Crystal record: CaAg2SiSTe3 (Cm)

This crystal was modelled from BaAg2SiSTe3 (Cm) by replacing Ba by Ca.

Method
Structure relaxed by HSE06 in our DFT code. Relaxed separately: r2SCAN (our DFT code) and the machine-learned potential MACE-MPA-0.

Computing times, on virtual CPUs of a shared AMD EPYC server
Method | k-points | One run
HSE06 (our DFT code) | 3×3×3 | 82 s on 1 CPU
r2SCAN (our DFT code) | 5×5×5 | 1.8 min on 1 CPU
r2SCAN+rVV10 (our DFT code) | 5×5×5 | 51 s on 1 CPU
r2SCANh+SOC (our DFT code) | 3×3×3 | 2.5 min on 8 CPUs
MACE-MPA-0 | n/a | under 1 s on 1 CPU
One run is the wall time to compute the 8-atom cell from scratch, at fixed geometry with those k-points, plus any analysis of its bands, orbitals and charges, which differs between methods. Semilocal runs correct the energies, forces and stresses of HSE06 (our DFT code) and r2SCANh+SOC (our DFT code) for a coarse k-mesh, and a single run's time leaves them out.

The cell's proportions changed by 29% as it relaxed. Spin-orbit coupling is left out of the properties listed below, though the crystal holds Te. The formation energy's elemental references include the S8 molecule. The HSE06 k-mesh is coarse, which can put its gap about 0.05 eV off.

Structure
The crystal is monoclinic, Cm (No. 8), with a = 9.440 Å, b = 9.204 Å, c = 7.137 Å, β = 129.3°. Its sites are Si 2a (0.012, 0, 0.474); S 2a (0.094, 0, 0.255); Ag 4b (0.494, 0.270, 0.999); Te 2a (0.668, 0, 0.208), 4b (0.121, 0.223, 0.733); Ca 2a (0.440, 0, 0.389). Ca has 1 S at 2.76 and 3 Te at 3.14 to 3.18 Å; Si has 1 S at 2.13 and 3 Te at 2.51 Å; Ag has 1 S at 2.56 and 3 Te at 2.78 to 2.83 Å.

Stability
At 0 K, HSE06 finds no imaginary vibration at the zone centre, though PBEsol in our DFT code finds a vibration that is very soft or unstable.

Properties
Property | HSE06 | r2SCAN | MACE-MPA-0
Band gap (eV) | 1.97 | 1.62 | n/a
Formation energy (eV/atom) | −0.631 | −0.614 | −0.534
Volume per atom (Å³) | 29.98 | 29.44 | 30.39
Bulk modulus (GPa) | n/a | n/a | 30
Harmonic-mean electron mass (m_e) | n/a | 0.216 | n/a
Harmonic-mean hole mass (m_e) | n/a | 0.50 | n/a

In HSE06 the gap is indirect. WC in the program Quantum ESPRESSO disagrees on the band gap, giving 1.04 eV. PBEsol in our DFT code disagrees on the band gap, giving 1.09 eV.